Gd2InGe2 (P4/mbm)

The starting structure is Materials Project mp-639160.

VASP relaxed the atoms and the lattice in PBE+U, with PBE PAW potentials (Ge_d, In_d, Gd), a 520 eV cutoff, Gaussian smearing of 0.1 eV, U = 6 eV on Gd f and 4×4×3 k-points along the computed cell's own vectors. The spins are collinear and spin–orbit coupling is left out, so no moment has an orbital part. An atom's moment is the part within a sphere round it, so the atoms' moments needn't add up to the cell's. In a test, a search of spin orders like the one below ended with antiparallel spins for three in four known antiferromagnets, and with parallel ones for seven in eight ferromagnets.

Computing times, on virtual CPUs of a shared server
Method | k-points | Work | Runs | Total CPU time
PBE+U (VASP) | 4×4×3 | 1 cell of 20 atoms, relaxed | 10 | 36 h
A total includes any relaxation, mostly from another method's geometry, and further runs for band edges, spin states, other properties or references, whose cells and meshes can differ.

The PBE+U formation energy is against the pure elements, each relaxed by the same method, and has no fitted corrections. In a test on known compounds, such values lay typically 0.05 eV per atom from measured enthalpies, and over 0.18 in one case of ten. It doesn't show whether the crystal is stable against other compounds.

Net spin moment of the 20-atom cell: PBE+U gives 0.00 μB
Formation energy: PBE+U gives −0.692 eV/atom
Volume: PBE+U gives 23.84 Å³ per atom

In PBE+U the state given has antiparallel spins that cancel, and no gap or one of under 0.1 eV. Its spins started with sizes of 7 μB on Gd. The cell was doubled to hold this order. The crystal was first relaxed from a start with parallel spins, and two other patterns of signs were then tried at that geometry. The lower lay 12 meV per atom of Gd below the first state, so it was relaxed in its turn and is the one given. The first had parallel spins, with a net moment of 57.59 μB for this cell. An order that wasn't tried may lie lower. The relaxation kept the symmetry of the atoms and their starting spins. Any distortions of under 0.02 Å were then averaged out.

The crystal is tetragonal (P4/mbm). Its 20-atom cell in POSCAR format:
Gd2InGe2
1.0
7.4999 0 0
0 7.4999 0
0 0 8.4752
Ge In Gd
8 4 8
Direct
0.1201 0.6201 0
0.3799 0.1201 0
0.6201 0.8799 0
0.8799 0.3799 0
0.1201 0.6201 0.5
0.3799 0.1201 0.5
0.6201 0.8799 0.5
0.8799 0.3799 0.5
0.5 0.5 0
0 0 0
0.5 0.5 0.5
0 0 0.5
0.1784 0.3216 0.25
0.6784 0.1784 0.25
0.8216 0.6784 0.25
0.3216 0.8216 0.25
0.1784 0.3216 0.75
0.6784 0.1784 0.75
0.8216 0.6784 0.75
0.3216 0.8216 0.75

Spin moments in μB, in the same order of atoms:
PBE+U: 0.00 0.00 0.00 0.00 0.00 0.00 0.00 0.00 0.00 0.00 0.00 0.00 6.95 −6.95 6.95 −6.95 −6.95 6.95 −6.95 6.95

The measured lattice constant a is 7.3394 Å at 120 K (quoted by Tobash et al., 2005; one of 2 reports), while PBE+U gives 7.500 Å. The measured lattice constant c is 4.2296 Å at 120 K (quoted by Tobash et al., 2005; one of 2 reports), while PBE+U gives 4.238 Å.